Relaxed structures: MgPdF4

Biaxial strain was applied to MgPdF4 in the (010) plane. Positive strain is tensile. Indices refer to the conventional cell of the ordered crystal (Cmmm). On the tetragonal axes of the simpler crystal in which Mg and Pd aren't told apart, (010) is of the type {110}. The atoms and the rest of the lattice relaxed, so that the only stress is the imposed one.

MgPdF4 (Cmmm), relaxed in PBE (VASP):
{"group": "Cmmm", "cell": {"a": 6.743, "b": 6.795, "c": 3.382}, "sites": [["F", "4h", 0.2047, 0, 0.5], ["F", "4i", 0, 0.3193, 0], ["Mg", "2c", 0, 0.5, 0.5], ["Pd", "2a", 0, 0, 0]]}

MgPdF4 (Cmmm), -1% biaxial strain in the (010) plane, relaxed in PBE (VASP):
{"group": "Cmmm", "cell": {"a": 6.675, "b": 6.865, "c": 3.349}, "sites": [["F", "4h", 0.2035, 0, 0.5], ["F", "4i", 0, 0.3206, 0], ["Mg", "2c", 0, 0.5, 0.5], ["Pd", "2a", 0, 0, 0]]}

MgPdF4 (Cmmm), +1% biaxial strain in the (010) plane, relaxed in PBE (VASP):
{"group": "Cmmm", "cell": {"a": 6.725, "b": 6.81, "c": 3.416}, "sites": [["F", "4g", 0.182, 0.5, 0], ["F", "4j", 0, 0.2062, 0.5], ["Mg", "2c", 0, 0.5, 0.5], ["Pd", "2a", 0, 0, 0]]}

MgPdF4 (Cmmm), +2% biaxial strain in the (010) plane, relaxed in PBE (VASP):
{"group": "Cmmm", "cell": {"a": 6.662, "b": 6.878, "c": 3.45}, "sites": [["F", "4g", 0.1831, 0.5, 0], ["F", "4j", 0, 0.2079, 0.5], ["Mg", "2c", 0, 0.5, 0.5], ["Pd", "2a", 0, 0, 0]]}

MgPdF4 (Cmmm), +2% biaxial strain in the (010) plane, other dimensions held, relaxed in PBE (VASP):
{"group": "Cmmm", "cell": {"a": 6.795, "b": 6.878, "c": 3.45}, "sites": [["F", "4g", 0.182, 0.5, 0], ["F", "4j", 0, 0.2053, 0.5], ["Mg", "2c", 0, 0.5, 0.5], ["Pd", "2a", 0, 0, 0]]}
